Relaxed structures: Cd6Zn2SSe7

One point defect at a time was put into Cd6Zn2SSe7: S-on-Se antisite (site 1 of 7); Zn-on-Cd antisite (site 3 of 6). The perfect cell has 48 atoms. Its lattice was held, and the atoms relaxed.

A neutral S-on-Se antisite (site 1 of 7) in Cd6Zn2SSe7 (P3m1), 48-atom cell, relaxed in HSE06:
{"group": "P31m", "cell": {"a": 7.337, "c": 27.871}, "sites": [["Cd", "1a", 0, 0, 0.1317], ["Cd", "1a", 0, 0, 0.3743], ["Cd", "1a", 0, 0, 0.6182], ["Cd", "1a", 0, 0, 0.8788], ["Cd", "2b", "1/3", "2/3", 0.1294], ["Cd", "2b", "1/3", "2/3", 0.3723], ["Cd", "2b", "1/3", "2/3", 0.6185], ["Cd", "2b", "1/3", "2/3", 0.8795], ["Cd", "3c", 0, 0.6668, 0.7489], ["Cd", "3c", 0, 0.6678, 0.0097], ["S", "1a", 0, 0, 0.2244], ["S", "3c", 0, 0.6686, 0.1011], ["Se", "1a", 0, 0, 0.4694], ["Se", "1a", 0, 0, 0.7137], ["Se", "1a", 0, 0, 0.9741], ["Se", "2b", "1/3", "2/3", 0.2247], ["Se", "2b", "1/3", "2/3", 0.4681], ["Se", "2b", "1/3", "2/3", 0.7138], ["Se", "2b", "1/3", "2/3", 0.9748], ["Se", "3c", 0, 0.6662, 0.8442], ["Se", "3c", 0, 0.6663, 0.5836], ["Se", "3c", 0, 0.669, 0.338], ["Zn", "3c", 0, 0.6657, 0.4948], ["Zn", "3c", 0, 0.6784, 0.2492]]}

A neutral S-on-Se antisite (site 1 of 7) in Cd6Zn2SSe7 (P3m1), 48-atom cell, relaxed in PBEsol:
{"group": "P31m", "cell": {"a": 7.254, "c": 27.605}, "sites": [["Cd", "1a", 0, 0, 0.132], ["Cd", "1a", 0, 0, 0.3745], ["Cd", "1a", 0, 0, 0.6181], ["Cd", "1a", 0, 0, 0.879], ["Cd", "2b", "1/3", "2/3", 0.1297], ["Cd", "2b", "1/3", "2/3", 0.3724], ["Cd", "2b", "1/3", "2/3", 0.6184], ["Cd", "2b", "1/3", "2/3", 0.8798], ["Cd", "3c", 0, 0.6668, 0.7489], ["Cd", "3c", 0, 0.668, 0.0102], ["S", "1a", 0, 0, 0.2247], ["S", "3c", 0, 0.6686, 0.1015], ["Se", "1a", 0, 0, 0.4695], ["Se", "1a", 0, 0, 0.7133], ["Se", "1a", 0, 0, 0.9741], ["Se", "2b", "1/3", "2/3", 0.2252], ["Se", "2b", "1/3", "2/3", 0.4681], ["Se", "2b", "1/3", "2/3", 0.7135], ["Se", "2b", "1/3", "2/3", 0.9749], ["Se", "3c", 0, 0.6661, 0.8441], ["Se", "3c", 0, 0.6663, 0.583], ["Se", "3c", 0, 0.6692, 0.3377], ["Zn", "3c", 0, 0.6656, 0.4943], ["Zn", "3c", 0, 0.679, 0.249]]}

A neutral S-on-Se antisite (site 1 of 7) in Cd6Zn2SSe7 (P3m1), 48-atom cell, relaxed in r2SCAN:
{"group": "P31m", "cell": {"a": 7.312, "c": 27.833}, "sites": [["Cd", "1a", 0, 0, 0.1323], ["Cd", "1a", 0, 0, 0.3745], ["Cd", "1a", 0, 0, 0.6179], ["Cd", "1a", 0, 0, 0.8789], ["Cd", "2b", "1/3", "2/3", 0.1299], ["Cd", "2b", "1/3", "2/3", 0.3724], ["Cd", "2b", "1/3", "2/3", 0.6182], ["Cd", "2b", "1/3", "2/3", 0.8797], ["Cd", "3c", 0, 0.6667, 0.7488], ["Cd", "3c", 0, 0.668, 0.0101], ["S", "1a", 0, 0, 0.225], ["S", "3c", 0, 0.6687, 0.1014], ["Se", "1a", 0, 0, 0.4695], ["Se", "1a", 0, 0, 0.7132], ["Se", "1a", 0, 0, 0.974], ["Se", "2b", "1/3", "2/3", 0.2253], ["Se", "2b", "1/3", "2/3", 0.4682], ["Se", "2b", "1/3", "2/3", 0.7133], ["Se", "2b", "1/3", "2/3", 0.9749], ["Se", "3c", 0, 0.6661, 0.8439], ["Se", "3c", 0, 0.6663, 0.5828], ["Se", "3c", 0, 0.6691, 0.3377], ["Zn", "3c", 0, 0.6656, 0.4945], ["Zn", "3c", 0, 0.6786, 0.2494]]}

A neutral Zn-on-Cd antisite (site 3 of 6) in Cd6Zn2SSe7 (P3m1), 48-atom cell, relaxed in HSE06:
{"group": "P31m", "cell": {"a": 7.337, "c": 27.871}, "sites": [["Cd", "1a", 0, 0, 0.1289], ["Cd", "1a", 0, 0, 0.374], ["Cd", "1a", 0, 0, 0.8786], ["Cd", "2b", "1/3", "2/3", 0.1289], ["Cd", "2b", "1/3", "2/3", 0.376], ["Cd", "2b", "1/3", "2/3", 0.6182], ["Cd", "2b", "1/3", "2/3", 0.8766], ["Cd", "3c", 0, 0.6653, 0.0081], ["Cd", "3c", 0, 0.6719, 0.7465], ["S", "3c", 0, 0.6665, 0.0996], ["Se", "1a", 0, 0, 0.225], ["Se", "1a", 0, 0, 0.4696], ["Se", "1a", 0, 0, 0.7073], ["Se", "1a", 0, 0, 0.9736], ["Se", "2b", "1/3", "2/3", 0.2248], ["Se", "2b", "1/3", "2/3", 0.4719], ["Se", "2b", "1/3", "2/3", 0.7134], ["Se", "2b", "1/3", "2/3", 0.9723], ["Se", "3c", 0, 0.6652, 0.3402], ["Se", "3c", 0, 0.6688, 0.842], ["Se", "3c", 0, 0.6831, 0.5867], ["Zn", "1a", 0, 0, 0.6175], ["Zn", "3c", 0, 0.6662, 0.2512], ["Zn", "3c", 0, 0.6702, 0.4977]]}

A neutral Zn-on-Cd antisite (site 3 of 6) in Cd6Zn2SSe7 (P3m1), 48-atom cell, relaxed in PBEsol:
{"group": "P31m", "cell": {"a": 7.254, "c": 27.605}, "sites": [["Cd", "1a", 0, 0, 0.1292], ["Cd", "1a", 0, 0, 0.3741], ["Cd", "1a", 0, 0, 0.879], ["Cd", "2b", "1/3", "2/3", 0.1292], ["Cd", "2b", "1/3", "2/3", 0.3764], ["Cd", "2b", "1/3", "2/3", 0.6181], ["Cd", "2b", "1/3", "2/3", 0.8767], ["Cd", "3c", 0, 0.665, 0.0085], ["Cd", "3c", 0, 0.6727, 0.7465], ["S", "3c", 0, 0.6665, 0.1], ["Se", "1a", 0, 0, 0.2253], ["Se", "1a", 0, 0, 0.4696], ["Se", "1a", 0, 0, 0.7065], ["Se", "1a", 0, 0, 0.9738], ["Se", "2b", "1/3", "2/3", 0.2251], ["Se", "2b", "1/3", "2/3", 0.4721], ["Se", "2b", "1/3", "2/3", 0.7132], ["Se", "2b", "1/3", "2/3", 0.9723], ["Se", "3c", 0, 0.6649, 0.34], ["Se", "3c", 0, 0.6691, 0.8418], ["Se", "3c", 0, 0.6838, 0.5862], ["Zn", "1a", 0, 0, 0.6171], ["Zn", "3c", 0, 0.6662, 0.2511], ["Zn", "3c", 0, 0.6702, 0.4974]]}

A neutral Zn-on-Cd antisite (site 3 of 6) in Cd6Zn2SSe7 (P3m1), 48-atom cell, relaxed in r2SCAN:
{"group": "P31m", "cell": {"a": 7.312, "c": 27.833}, "sites": [["Cd", "1a", 0, 0, 0.1295], ["Cd", "1a", 0, 0, 0.374], ["Cd", "1a", 0, 0, 0.8789], ["Cd", "2b", "1/3", "2/3", 0.1295], ["Cd", "2b", "1/3", "2/3", 0.3764], ["Cd", "2b", "1/3", "2/3", 0.6179], ["Cd", "2b", "1/3", "2/3", 0.8766], ["Cd", "3c", 0, 0.665, 0.0084], ["Cd", "3c", 0, 0.6728, 0.7462], ["S", "3c", 0, 0.6665, 0.1], ["Se", "1a", 0, 0, 0.2256], ["Se", "1a", 0, 0, 0.4696], ["Se", "1a", 0, 0, 0.7061], ["Se", "1a", 0, 0, 0.9738], ["Se", "2b", "1/3", "2/3", 0.2254], ["Se", "2b", "1/3", "2/3", 0.4722], ["Se", "2b", "1/3", "2/3", 0.713], ["Se", "2b", "1/3", "2/3", 0.9722], ["Se", "3c", 0, 0.6649, 0.34], ["Se", "3c", 0, 0.6692, 0.8416], ["Se", "3c", 0, 0.6843, 0.5861], ["Zn", "1a", 0, 0, 0.6169], ["Zn", "3c", 0, 0.6661, 0.2515], ["Zn", "3c", 0, 0.6705, 0.4976]]}
